Crystal record: MnAu2Ga (Fm-3m)

This crystal was modelled from MnCu2Ga (Fm-3m) by replacing Cu by Au.

The geometry is from r2SCAN (our DFT code, 500 eV cutoff) under symmetry constraints. Values from the hybrid HSE06 (our DFT code) and PBEsol (our DFT code) follow a separate relaxation.

Computing times, on virtual CPUs of a shared AMD EPYC server
Method | k-points | One run
r2SCAN (our DFT code) | 11×11×11 | 44 s on 1 CPU
r2SCAN (VASP) | 11×11×11 | not given
PBEsol (our DFT code) | 11×11×11 | 24 s on 1 CPU
r2SCAN+SOC (VASP) | 11×11×11 | not given
rSCAN (VASP) | 11×11×11 | not given
OFR2 (VASP) | 11×11×11 | not given
HSE06 (our DFT code) | 9×9×9 | 32 s on 8 CPUs
HSEsol (our DFT code) | 9×9×9 | 33 s on 8 CPUs
PBEsol+DMFT (w2dynamics) | 16×16×16 | not given
One run is the wall time to compute the 4-atom cell from scratch, at fixed geometry with those k-points, plus any analysis of its bands, orbitals and charges, which differs between methods. DMFT's k-points and times are for primitive cells, which can have fewer atoms, and one run covers its bands and all the iterations of its loop.

r2SCAN tends to overstate a metal's moments. The formation energy's elemental references include antiferromagnetic fcc Mn. HSE06 tends to make a metal's bands too wide and its moments too large, so a GGA is often nearer to measurement. The density of states is a broadened average over interpolated bands, and can be 20% or more from the value at the Fermi level itself. Bulk MnAu2Ga was computed with parallel spins. At its relaxed geometry under PBEsol, the lower of two antiparallel starts ends about 40 meV per magnetic atom higher, and no other order was tried.

The crystal is cubic (Fm-3m). Its primitive cell in POSCAR format:
MnAu2Ga
1.0
0 3.204 3.204
3.204 0 3.204
3.204 3.204 0
Mn Au Ga
1 2 1
Direct
0 0 0
0.25 0.25 0.25
0.75 0.75 0.75
0.5 0.5 0.5

At 0 K, r2SCAN finds no imaginary vibration at the zone centre, though PBEsol finds almost no stiffness against one strain.

Property | Method and value
Formation energy (eV/atom) | r2SCAN gives −0.228, HSE06 gives −0.283, PBEsol gives −0.080
Spin moment per atom (μB) | r2SCAN gives 1.07, HSE06 gives 1.11, PBEsol gives 0.98
Volume per atom (Å³) | r2SCAN gives 16.45, HSE06 gives 16.80, PBEsol gives 15.78
Bulk modulus (GPa) | HSE06 gives 108
Density of states at E_F (states/eV per atom) | r2SCAN gives 0.36, HSE06 gives 0.28, PBEsol gives 0.40
Highest phonon at Γ (cm⁻¹) | r2SCAN gives 164, HSE06 gives 169, PBEsol gives 172

It has no band gap in r2SCAN. It has none in HSE06 or HSEsol either. Dynamical mean-field theory (PBEsol+DMFT in w2dynamics; U = 6 eV and J = 0.76 eV on Mn d) describes the paramagnet at 600 K. Such results depend on U and J. The paramagnet is a metal whose carriers scatter strongly off the large moments of Mn, so no mass enhancement is given. It has unscreened d moments of up to 3.8 μB.